Relaxed structures from a DFT study of In on Sn's site in SnO (P4/nmm)

They can include metastable forms and reference structures, such as a clean host or a free molecule. Learned potentials proposed many of the starting structures, and made any amorphous part.

A periodic cell (InO24Sn23, charge -1), relaxed in r2SCAN+rVV10:
48
Lattice="7.5891 -3.7946 4.7668 3.7946 7.5891 -4.7668 -3.7946 7.5891 4.7668" pbc="T T T"
Sn 2.855 6.634 -1.168
Sn 6.651 6.651 -1.179
Sn 2.854 10.438 -1.176
Sn 2.827 2.844 -1.139
O 8.525 2.823 0.013
O 0.943 2.902 -0.038
O 4.757 2.871 0.014
O 6.663 4.744 -0.004
O 10.386 4.735 -0.041
O 2.869 4.751 0.033
O 0.941 6.639 0.004
O 4.759 6.645 -0.018
O 2.842 8.535 -0.017
O 0.946 10.445 0
O 0.944 14.175 -0.035
Sn 4.718 0.951 1.138
Sn 0.946 4.731 1.144
Sn 8.562 4.746 1.139
Sn 0.953 8.544 1.145
Sn 4.752 8.541 1.131
Sn 0.955 12.349 1.149
Sn 4.765 4.758 1.156
In 0.95 0.951 1.294
Sn 6.651 -0.967 3.621
Sn 2.838 2.841 3.589
Sn 6.637 2.842 3.621
Sn 2.827 6.628 3.618
Sn -0.971 6.652 3.624
Sn 6.64 6.654 3.619
Sn 2.843 10.436 3.62
Sn 6.653 10.44 3.626
O 2.855 0.958 4.75
O -0.901 8.543 4.72
O 4.745 -0.93 4.786
O 6.621 0.958 4.771
O 0.951 2.847 4.754
O 4.746 2.859 4.774
O -0.932 4.739 4.781
O 2.847 4.745 4.777
O 6.642 4.753 4.764
O 0.947 6.621 4.78
O 4.731 6.635 4.759
O 2.826 8.528 4.759
O 6.62 8.527 4.792
Sn 4.745 0.955 5.926
Sn 0.948 4.739 5.931
Sn 4.739 4.744 5.918
Sn 4.728 8.529 5.928

A periodic cell (InO24Sn23, charge +1), relaxed in r2SCAN+rVV10:
48
Lattice="7.5891 -3.7946 4.7668 3.7946 7.5891 -4.7668 -3.7946 7.5891 4.7668" pbc="T T T"
Sn 2.838 2.818 -1.142
Sn 2.874 6.668 -1.146
Sn 6.603 6.676 -1.144
Sn 2.855 10.426 -1.142
O 4.746 2.839 0.002
O 0.956 2.895 -0.028
O 8.527 2.854 0.027
O 2.887 4.751 -0.024
O 6.642 4.769 -0.015
O 10.412 4.759 -0.001
O 0.966 6.633 -0.013
O 4.736 6.659 0.043
O 6.631 8.548 0.03
O 2.859 8.551 0.021
O 0.939 10.444 -0.001
O 4.733 10.448 0.028
O 0.922 14.197 0.002
Sn 4.75 0.939 1.137
Sn 0.971 4.738 1.123
Sn 4.75 4.736 1.147
Sn 8.542 4.768 1.138
Sn 0.945 12.342 1.145
In 0.956 0.967 1.241
Sn 0.944 8.535 1.157
Sn 4.745 8.554 1.19
Sn 6.655 -0.963 3.623
Sn 2.803 2.809 3.606
Sn 6.646 2.838 3.599
Sn 2.846 6.633 3.6
Sn 6.63 6.642 3.622
Sn -0.984 6.656 3.636
Sn 2.851 10.439 3.617
Sn 6.641 10.458 3.652
O 4.715 -0.915 4.749
O 4.714 2.833 4.727
O 2.849 4.713 4.731
O 0.956 6.633 4.75
O 6.65 0.953 4.762
O -0.93 4.739 4.776
O 6.641 4.729 4.757
O 4.729 6.62 4.777
O -0.911 8.521 4.769
O 2.864 8.534 4.753
O 6.623 8.533 4.77
Sn 4.757 0.962 5.905
Sn 4.734 4.719 5.897
Sn 0.963 4.761 5.911
Sn 4.74 8.531 5.92

A periodic cell (InO24Sn23, atomic moments summing to 0.8 μB), relaxed in r2SCAN+rVV10:
48
Lattice="7.5891 -3.7946 4.7668 3.7946 7.5891 -4.7668 -3.7946 7.5891 4.7668" pbc="T T T"
Sn 2.864 6.659 -1.159
Sn 6.637 6.664 -1.171
Sn 2.863 10.425 -1.166
Sn 2.834 2.842 -1.144
O 8.525 2.836 0.009
O 0.956 2.892 -0.029
O 4.754 2.87 0.004
O 10.402 4.741 -0.021
O 2.875 4.766 0.003
O 6.658 4.763 -0.018
O 0.948 6.641 -0.004
O 4.756 6.655 -0.001
O 2.852 8.542 0.008
O 0.948 10.447 -0.008
O 0.954 14.185 -0.026
Sn 4.736 0.948 1.124
Sn 0.963 4.736 1.136
Sn 4.762 4.754 1.145
Sn 8.551 4.758 1.131
Sn 0.946 8.545 1.147
Sn 0.965 12.345 1.14
Sn 4.76 8.545 1.153
In 0.965 0.95 1.259
Sn 6.663 -0.97 3.616
Sn 2.834 2.828 3.59
Sn 6.646 2.842 3.606
Sn -0.964 6.648 3.614
Sn 2.839 6.632 3.602
Sn 6.638 6.653 3.616
Sn 2.846 10.445 3.61
Sn 6.659 10.449 3.635
O 6.642 4.75 4.75
O -0.89 8.537 4.714
O 2.839 8.534 4.747
O 4.742 -0.923 4.76
O 6.646 0.95 4.758
O 2.863 0.959 4.766
O 0.956 2.844 4.764
O 4.743 2.845 4.75
O -0.92 4.728 4.767
O 2.857 4.728 4.75
O 0.955 6.616 4.763
O 4.73 6.638 4.763
O 6.633 8.537 4.782
Sn 4.763 0.956 5.912
Sn 0.962 4.743 5.918
Sn 4.744 4.735 5.903
Sn 4.737 8.535 5.918

A periodic cell (InO50Sn49, charge +1), relaxed in r2SCAN+rVV10:
100
Lattice="0 -11.3837 4.7668 -7.5891 3.7946 9.5336 -11.3837 3.7946 -4.7668" pbc="T T T"
Sn -12.327 -0.953 -1.169
Sn -8.54 -0.948 -1.164
Sn -12.304 2.874 -1.166
Sn -8.563 2.878 -1.167
O -10.436 -4.717 -0.003
O -12.337 -2.84 -0.004
O -8.538 -2.839 -0.001
O -4.755 -2.838 0.027
O -10.434 -0.963 -0.005
O -2.856 -0.952 0
O -6.652 -0.948 0.003
O -12.318 0.966 -0.028
O -8.55 0.972 -0.026
O -4.745 0.958 0.003
O -14.21 2.848 -0.034
O -10.434 2.852 0.008
Sn -6.661 -6.631 1.145
Sn -10.44 -2.861 1.14
Sn -10.436 0.944 1.143
Sn -14.217 0.957 1.134
Sn -6.656 0.966 1.14
Sn -2.843 0.951 1.141
Sn -14.241 4.738 1.143
In -10.444 -6.642 1.245
Sn -6.661 -2.847 1.155
Sn -2.844 -2.838 1.157
Sn -0.932 -8.56 3.631
Sn -4.739 -8.532 3.603
Sn -12.31 -4.776 3.607
Sn -8.569 -4.769 3.6
Sn -4.737 -4.739 3.601
Sn -12.34 -0.951 3.602
Sn -8.548 -0.954 3.601
Sn -4.746 -0.955 3.603
Sn -8.546 2.85 3.612
Sn -16.13 2.855 3.617
Sn -12.342 2.851 3.616
O -6.658 -8.524 4.74
O -14.213 -4.758 4.74
O -6.654 -4.75 4.729
O -12.332 -2.871 4.74
O -8.556 -2.87 4.746
O -6.647 -0.962 4.748
O -0.982 -10.43 4.772
O -2.851 -8.534 4.768
O -12.331 -6.648 4.787
O -8.544 -6.635 4.781
O -4.734 -6.628 4.761
O -10.436 -4.75 4.776
O -2.836 -4.741 4.758
O -4.741 -2.851 4.766
O -14.227 -0.953 4.765
O -10.443 -0.949 4.754
O -12.347 0.948 4.759
O -8.548 0.943 4.757
O -4.75 0.934 4.755
O -16.132 0.951 4.763
O -10.443 2.85 4.763
O -6.641 2.845 4.754
O -14.235 2.857 4.776
O -12.348 4.746 4.779
O -16.128 4.751 4.778
O -18.027 6.615 4.766
Sn -10.437 -6.64 5.946
Sn -6.635 -6.633 5.91
Sn -2.839 -6.639 5.914
Sn -14.226 -2.859 5.904
Sn -6.654 -2.857 5.898
Sn -10.445 -2.843 5.909
Sn -14.237 0.947 5.92
Sn -6.651 0.943 5.907
Sn -10.444 0.951 5.911
Sn -18.027 4.761 5.915
Sn -14.239 4.753 5.928
Sn -4.745 -8.542 8.37
Sn -16.147 -4.717 8.407
Sn -12.341 -4.743 8.387
Sn -8.542 -4.741 8.382
Sn -4.743 -4.745 8.378
Sn -16.154 -0.966 8.398
Sn -12.341 -0.938 8.388
Sn -8.541 -0.94 8.386
Sn -12.337 2.847 8.388
Sn -8.519 2.868 8.405
O -4.742 -6.65 9.531
O -8.545 -6.638 9.541
O -14.229 -4.738 9.545
O -10.443 -4.735 9.535
O -6.639 -4.741 9.528
O -16.109 -2.84 9.541
O -12.353 -2.837 9.539
O -8.544 -2.839 9.539
O -14.236 -0.937 9.533
O -10.445 -0.935 9.537
O -6.643 -0.931 9.539
O -8.551 0.95 9.548
Sn -10.442 -6.638 10.693
Sn -6.641 -6.643 10.683
Sn -10.444 -2.841 10.691
Sn -6.643 -2.842 10.688

A periodic cell (InO50Sn49, atomic moments summing to 0.8 μB), relaxed in r2SCAN+rVV10:
100
Lattice="0 -11.3837 4.7668 -7.5891 3.7946 9.5336 -11.3837 3.7946 -4.7668" pbc="T T T"
Sn -12.325 -0.952 -1.165
Sn -8.53 -0.95 -1.163
Sn -12.305 2.867 -1.177
Sn -8.549 2.866 -1.179
O -10.434 -4.709 -0.02
O -12.338 -2.837 0
O -8.528 -2.838 -0.001
O -4.745 -2.841 0.01
O -10.429 -0.957 -0.012
O -2.849 -0.957 -0.001
O -6.637 -0.944 -0.002
O -12.318 0.959 -0.02
O -8.537 0.959 -0.017
O -4.734 0.956 -0.005
O -14.216 2.85 -0.03
O -10.425 2.849 -0.005
Sn -6.656 -6.636 1.139
Sn -10.431 -2.863 1.137
Sn -6.647 -2.848 1.149
Sn -10.429 0.946 1.137
Sn -14.217 0.959 1.131
Sn -6.64 0.964 1.138
Sn -2.829 0.951 1.138
Sn -14.229 4.74 1.141
Sn -2.84 -2.841 1.152
In -10.437 -6.641 1.259
Sn -0.928 -8.556 3.622
Sn -4.731 -8.532 3.601
Sn -12.312 -4.763 3.595
Sn -8.555 -4.762 3.587
Sn -4.737 -4.737 3.599
Sn -12.331 -0.952 3.599
Sn -8.538 -0.952 3.599
Sn -4.74 -0.949 3.6
Sn -12.33 2.847 3.607
Sn -8.536 2.849 3.607
Sn -16.123 2.854 3.61
O -6.639 -8.527 4.744
O -14.219 -4.751 4.748
O -6.642 -4.745 4.739
O -12.325 -2.856 4.748
O -6.641 -0.956 4.749
O -18.02 6.606 4.749
O -0.983 -10.432 4.752
O -2.846 -8.527 4.767
O -12.327 -6.643 4.771
O -8.531 -6.637 4.765
O -4.735 -6.63 4.757
O -10.43 -4.746 4.763
O -2.839 -4.737 4.755
O -8.544 -2.857 4.751
O -4.739 -2.844 4.762
O -10.433 -0.95 4.751
O -14.224 -0.949 4.755
O -12.332 0.947 4.755
O -8.538 0.946 4.755
O -4.743 0.943 4.756
O -16.125 0.954 4.763
O -14.223 2.849 4.76
O -10.432 2.847 4.756
O -6.637 2.846 4.753
O -16.115 4.74 4.774
O -12.334 4.74 4.766
Sn -10.428 -6.64 5.919
Sn -6.633 -6.634 5.906
Sn -2.84 -6.636 5.915
Sn -14.221 -2.852 5.904
Sn -6.646 -2.852 5.901
Sn -10.435 -2.845 5.906
Sn -14.225 0.948 5.913
Sn -10.434 0.949 5.908
Sn -6.641 0.946 5.908
Sn -14.228 4.745 5.921
Sn -18.021 4.762 5.911
Sn -4.738 -8.538 8.369
Sn -16.142 -4.721 8.395
Sn -12.338 -4.747 8.376
Sn -8.537 -4.738 8.378
Sn -4.742 -4.739 8.375
Sn -16.148 -0.97 8.391
Sn -12.337 -0.94 8.38
Sn -8.539 -0.94 8.378
Sn -12.326 2.846 8.383
Sn -8.515 2.867 8.393
O -8.538 -6.637 9.532
O -4.739 -6.641 9.526
O -14.221 -4.751 9.537
O -10.438 -4.739 9.526
O -6.638 -4.737 9.527
O -16.09 -2.844 9.522
O -12.345 -2.843 9.524
O -8.54 -2.839 9.533
O -14.225 -0.935 9.53
O -10.44 -0.942 9.528
O -6.638 -0.935 9.525
O -8.547 0.947 9.541
Sn -10.434 -6.64 10.685
Sn -6.636 -6.64 10.679
Sn -10.443 -2.843 10.681
Sn -6.64 -2.836 10.684

A periodic cell (InO50Sn49, charge -1), relaxed in r2SCAN+rVV10:
100
Lattice="0 -11.3837 4.7668 -7.5891 3.7946 9.5336 -11.3837 3.7946 -4.7668" pbc="T T T"
Sn -12.335 -0.957 -1.159
Sn -8.524 -0.955 -1.157
Sn -12.322 2.849 -1.191
Sn -8.54 2.847 -1.188
O -10.432 -4.687 -0.042
O -12.35 -2.831 0.008
O -8.511 -2.834 0.003
O -4.744 -2.85 -0.019
O -10.43 -0.957 -0.021
O -2.854 -0.967 0.009
O -6.62 -0.943 -0.011
O -12.331 0.936 -0.006
O -8.531 0.936 -0.004
O -4.728 0.951 -0.014
O -14.235 2.843 -0.011
O -10.431 2.833 -0.026
Sn -6.663 -6.645 1.13
Sn -10.429 -2.862 1.128
Sn -2.853 -2.854 1.148
Sn -10.432 0.939 1.134
Sn -14.228 0.952 1.137
Sn -6.631 0.951 1.139
Sn -2.821 0.952 1.129
Sn -14.227 4.741 1.14
Sn -6.633 -2.845 1.151
In -10.435 -6.643 1.291
Sn -0.928 -8.552 3.621
Sn -4.734 -8.533 3.61
Sn -12.323 -4.753 3.579
Sn -8.544 -4.752 3.578
Sn -4.752 -4.738 3.598
Sn -12.33 -0.953 3.597
Sn -8.534 -0.95 3.595
Sn -4.739 -0.946 3.594
Sn -12.323 2.84 3.6
Sn -8.534 2.843 3.603
Sn -16.123 2.855 3.61
O -0.998 -10.433 4.722
O -12.336 -6.644 4.742
O -8.528 -6.643 4.739
O -10.433 -4.737 4.742
O -10.431 -0.947 4.749
O -6.638 -0.945 4.75
O -14.215 2.835 4.748
O -18.025 6.581 4.725
O -6.629 -8.541 4.76
O -2.851 -8.514 4.771
O -4.748 -6.631 4.754
O -14.235 -4.743 4.762
O -6.636 -4.739 4.764
O -2.858 -4.734 4.75
O -12.333 -2.837 4.758
O -8.538 -2.835 4.757
O -4.746 -2.84 4.752
O -14.231 -0.947 4.751
O -12.325 0.944 4.754
O -8.535 0.948 4.755
O -4.745 0.949 4.755
O -16.126 0.954 4.759
O -10.427 2.841 4.758
O -6.639 2.847 4.757
O -16.105 4.727 4.776
O -12.319 4.733 4.751
Sn -10.432 -6.645 5.877
Sn -6.641 -6.641 5.901
Sn -2.849 -6.631 5.915
Sn -14.226 -2.847 5.914
Sn -10.435 -2.846 5.9
Sn -6.645 -2.843 5.902
Sn -14.225 0.945 5.909
Sn -10.43 0.944 5.913
Sn -6.639 0.948 5.913
Sn -14.22 4.733 5.915
Sn -18.027 4.757 5.893
Sn -4.736 -8.539 8.368
Sn -16.145 -4.731 8.387
Sn -12.342 -4.748 8.372
Sn -8.54 -4.736 8.376
Sn -4.745 -4.737 8.37
Sn -16.146 -0.966 8.382
Sn -12.349 -0.951 8.367
Sn -8.549 -0.945 8.375
Sn -12.317 2.846 8.372
Sn -8.521 2.862 8.392
O -8.534 -6.639 9.522
O -4.745 -6.637 9.523
O -14.218 -4.769 9.536
O -10.439 -4.741 9.523
O -6.641 -4.74 9.527
O -12.345 -2.851 9.517
O -16.076 -2.849 9.486
O -8.544 -2.842 9.529
O -10.453 -0.961 9.519
O -14.222 -0.934 9.538
O -6.644 -0.946 9.512
O -8.564 0.93 9.537
Sn -10.431 -6.642 10.679
Sn -6.637 -6.639 10.68
Sn -10.449 -2.846 10.683
Sn -6.643 -2.836 10.679

A periodic cell (InO24Sn23, charge +1), relaxed in HSE06:
48
Lattice="7.5891 -3.7946 4.7668 3.7946 7.5891 -4.7668 -3.7946 7.5891 4.7668" pbc="T T T"
Sn 2.827 2.828 -1.133
Sn 2.878 6.672 -1.133
Sn 6.602 6.676 -1.135
Sn 2.862 10.42 -1.128
O 4.746 2.841 -0.004
O 0.958 2.887 0
O 8.527 2.86 0.028
O 2.883 4.76 -0.027
O 6.637 4.773 -0.017
O 10.413 4.76 0.018
O 0.97 6.635 -0.019
O 4.74 6.659 0.043
O 6.633 8.546 0.029
O 2.861 8.552 0.024
O 0.943 10.446 -0.009
O 4.735 10.443 0.028
O 0.93 14.195 0.007
Sn 4.741 0.94 1.117
Sn 0.971 4.746 1.115
Sn 4.743 4.734 1.134
Sn 8.537 4.771 1.133
Sn 0.941 8.536 1.139
Sn 0.949 12.338 1.135
In 0.969 0.956 1.218
Sn 4.746 8.554 1.182
Sn 6.667 -0.967 3.645
Sn 2.8 2.808 3.621
Sn 6.646 2.838 3.61
Sn 2.849 6.633 3.613
Sn 6.627 6.642 3.636
Sn -0.982 6.653 3.639
Sn 2.852 10.437 3.626
Sn 6.646 10.462 3.671
O 4.713 -0.916 4.742
O 4.71 2.824 4.728
O 2.842 4.708 4.728
O 0.958 6.63 4.75
O -0.912 8.528 4.749
O 6.65 0.954 4.764
O -0.931 4.734 4.766
O 6.636 4.729 4.757
O 4.728 6.623 4.782
O 2.862 8.534 4.76
O 6.625 8.535 4.773
Sn 4.76 0.955 5.898
Sn 4.728 4.72 5.88
Sn 0.956 4.758 5.895
Sn 4.742 8.536 5.911

A periodic cell (InO24Sn23, charge -1), relaxed in HSE06:
48
Lattice="7.5891 -3.7946 4.7668 3.7946 7.5891 -4.7668 -3.7946 7.5891 4.7668" pbc="T T T"
Sn 2.855 6.632 -1.156
Sn 6.653 6.652 -1.163
Sn 2.854 10.437 -1.163
Sn 2.827 2.843 -1.127
O 8.526 2.824 0.016
O 0.943 2.901 -0.038
O 4.757 2.87 0.012
O 6.663 4.745 -0.003
O 10.386 4.736 -0.04
O 2.868 4.75 0.031
O 0.941 6.639 0.004
O 4.76 6.644 -0.019
O 2.841 8.535 -0.02
O 0.947 10.444 -0.001
O 0.944 14.175 -0.035
Sn 4.716 0.95 1.122
Sn 0.947 4.73 1.129
Sn 8.562 4.748 1.126
Sn 4.763 4.757 1.139
Sn 0.954 8.544 1.13
Sn 4.75 8.541 1.114
Sn 0.956 12.349 1.134
In 0.951 0.951 1.279
Sn 6.65 -0.967 3.636
Sn 2.84 2.842 3.605
Sn 6.636 2.842 3.636
Sn 2.828 6.629 3.634
Sn -0.972 6.65 3.637
Sn 6.639 6.654 3.634
Sn 2.845 10.437 3.637
Sn 6.651 10.44 3.641
O -0.902 8.542 4.717
O 4.746 -0.929 4.788
O 2.854 0.959 4.751
O 6.62 0.958 4.772
O 0.952 2.846 4.753
O 4.747 2.859 4.777
O -0.933 4.738 4.779
O 2.847 4.746 4.778
O 6.642 4.753 4.764
O 0.948 6.62 4.779
O 4.733 6.636 4.761
O 2.826 8.529 4.76
O 6.619 8.527 4.793
Sn 4.745 0.956 5.914
Sn 0.946 4.738 5.915
Sn 4.739 4.746 5.905
Sn 4.728 8.53 5.915

A periodic cell (InO24Sn23, net moment 1 μB), relaxed in HSE06:
48
Lattice="7.5891 -3.7946 4.7668 3.7946 7.5891 -4.7668 -3.7946 7.5891 4.7668" pbc="T T T"
Sn 2.827 2.837 -1.128
Sn 2.862 6.65 -1.142
Sn 6.635 6.663 -1.15
Sn 2.86 10.425 -1.147
O 8.525 2.832 0.021
O 0.947 2.892 -0.023
O 4.752 2.864 0.002
O 10.399 4.74 -0.02
O 2.87 4.755 0.008
O 6.657 4.757 -0.011
O 0.948 6.639 -0.001
O 4.753 6.648 0.006
O 2.849 8.538 0.005
O 0.946 10.444 -0.005
O 4.744 10.433 0.007
O 0.942 14.185 -0.02
Sn 4.725 0.948 1.116
Sn 0.955 4.736 1.123
Sn 4.757 4.747 1.134
Sn 8.552 4.756 1.124
Sn 0.945 8.543 1.136
Sn 4.751 8.543 1.142
Sn 0.956 12.343 1.128
In 0.957 0.952 1.255
Sn 6.656 -0.967 3.641
Sn 2.827 2.828 3.614
Sn 6.64 2.843 3.625
Sn 2.835 6.633 3.625
Sn 6.633 6.65 3.634
Sn -0.974 6.651 3.638
Sn 2.849 10.438 3.632
Sn 6.648 10.445 3.655
O -0.906 8.54 4.726
O 4.737 -0.924 4.77
O 2.853 0.957 4.772
O 6.633 0.958 4.765
O 4.733 2.849 4.757
O -0.929 4.732 4.769
O 2.844 4.732 4.755
O 6.637 4.749 4.76
O 0.948 6.624 4.766
O 4.728 6.634 4.769
O 2.836 8.531 4.757
O 6.623 8.53 4.786
Sn 4.754 0.956 5.904
Sn 0.95 4.747 5.903
Sn 4.734 4.736 5.894
Sn 4.731 8.532 5.913

A periodic cell (InO24Sn23, charge +1), relaxed in DD-RSH-CAM:
48
Lattice="7.5891 -3.7946 4.7668 3.7946 7.5891 -4.7668 -3.7946 7.5891 4.7668" pbc="T T T"
Sn 2.826 2.829 -1.114
Sn 2.877 6.67 -1.114
Sn 6.605 6.673 -1.118
Sn 2.861 10.421 -1.109
O 4.746 2.841 -0.004
O 0.958 2.893 0
O 8.528 2.86 0.027
O 2.883 4.761 -0.024
O 6.636 4.773 -0.016
O 10.408 4.759 0.017
O 0.97 6.635 -0.02
O 4.741 6.659 0.04
O 6.632 8.546 0.025
O 2.863 8.552 0.023
O 0.943 10.446 -0.01
O 4.737 10.442 0.026
O 0.93 14.189 0.006
Sn 4.742 0.941 1.101
Sn 0.97 4.749 1.099
Sn 4.743 4.735 1.116
Sn 8.535 4.77 1.117
Sn 0.941 8.537 1.12
Sn 0.949 12.336 1.119
In 0.97 0.955 1.193
Sn 4.747 8.553 1.165
Sn 2.803 2.811 3.638
Sn 6.645 2.838 3.627
Sn 2.849 6.633 3.63
Sn 2.852 10.436 3.643
Sn 6.667 -0.967 3.663
Sn 6.627 6.642 3.653
Sn -0.982 6.654 3.657
Sn 6.647 10.462 3.689
O 4.713 -0.916 4.744
O 4.709 2.825 4.73
O 2.842 4.708 4.729
O -0.907 8.528 4.748
O 6.649 0.954 4.764
O -0.932 4.734 4.767
O 6.634 4.729 4.758
O 0.959 6.63 4.752
O 4.728 6.623 4.781
O 2.862 8.534 4.761
O 6.625 8.535 4.774
Sn 4.759 0.954 5.88
Sn 4.728 4.721 5.863
Sn 0.956 4.756 5.878
Sn 4.742 8.537 5.893

A periodic cell (InO24Sn23, charge -1), relaxed in DD-RSH-CAM:
48
Lattice="7.5891 -3.7946 4.7668 3.7946 7.5891 -4.7668 -3.7946 7.5891 4.7668" pbc="T T T"
Sn 2.824 2.837 -1.106
Sn 2.853 6.638 -1.137
Sn 6.651 6.651 -1.142
Sn 2.855 10.437 -1.143
O 8.522 2.821 0.014
O 0.945 2.917 -0.039
O 4.761 2.869 0.01
O 6.659 4.742 -0.004
O 10.37 4.737 -0.038
O 2.865 4.753 0.025
O 0.938 6.64 0.002
O 4.758 6.641 -0.02
O 2.839 8.536 -0.018
O 0.945 10.44 -0.001
O 0.947 14.163 -0.036
Sn 4.722 0.953 1.112
Sn 0.948 4.735 1.113
Sn 8.555 4.745 1.107
Sn 4.757 4.751 1.118
Sn 0.953 8.541 1.112
Sn 4.751 8.541 1.092
Sn 0.957 12.345 1.11
In 0.95 0.953 1.26
Sn 2.842 2.841 3.626
Sn 6.636 2.843 3.65
Sn 6.656 -0.969 3.66
Sn 2.828 6.629 3.65
Sn 6.638 6.65 3.655
Sn -0.973 6.655 3.657
Sn 2.846 10.434 3.654
Sn 6.655 10.446 3.667
O -0.885 8.543 4.721
O 4.746 -0.931 4.788
O 2.856 0.959 4.75
O 6.621 0.965 4.771
O 0.954 2.846 4.752
O 4.751 2.861 4.779
O -0.932 4.738 4.778
O 2.847 4.748 4.777
O 6.64 4.752 4.767
O 0.952 6.624 4.78
O 4.73 6.636 4.763
O 2.826 8.527 4.759
O 6.618 8.523 4.79
Sn 4.749 0.953 5.891
Sn 0.945 4.743 5.892
Sn 4.737 4.745 5.888
Sn 4.73 8.534 5.895

A periodic cell (InO24Sn23, net moment 1 μB), relaxed in DD-RSH-CAM:
48
Lattice="7.5891 -3.7946 4.7668 3.7946 7.5891 -4.7668 -3.7946 7.5891 4.7668" pbc="T T T"
Sn 2.823 2.829 -1.11
Sn 2.862 6.656 -1.124
Sn 6.628 6.663 -1.13
Sn 2.861 10.424 -1.128
O 8.523 2.837 0.018
O 0.949 2.904 -0.016
O 4.753 2.86 0.001
O 10.386 4.742 -0.009
O 2.868 4.759 -0.003
O 6.651 4.759 -0.014
O 0.95 6.641 -0.008
O 4.749 6.651 0.009
O 2.853 8.541 0.006
O 0.947 10.44 -0.009
O 4.744 10.433 0.006
O 0.943 14.174 -0.012
Sn 4.736 0.948 1.108
Sn 0.957 4.745 1.108
Sn 4.75 4.744 1.112
Sn 8.542 4.756 1.112
Sn 0.947 8.541 1.119
Sn 4.751 8.546 1.135
Sn 0.957 12.334 1.113
In 0.959 0.954 1.218
Sn 2.824 2.823 3.633
Sn 6.64 2.842 3.639
Sn 2.836 6.635 3.64
Sn 2.848 10.436 3.647
Sn 6.662 -0.971 3.661
Sn 6.632 6.645 3.654
Sn -0.977 6.656 3.654
Sn 6.653 10.453 3.677
O 2.843 4.728 4.749
O -0.891 8.537 4.736
O 4.732 -0.925 4.764
O 2.849 0.955 4.773
O 6.636 0.959 4.765
O 4.73 2.845 4.753
O -0.928 4.73 4.766
O 6.636 4.745 4.763
O 0.95 6.627 4.765
O 4.727 6.633 4.771
O 2.839 8.532 4.759
O 6.627 8.529 4.782
Sn 4.755 0.954 5.882
Sn 4.732 4.734 5.876
Sn 0.951 4.75 5.882
Sn 4.736 8.536 5.891
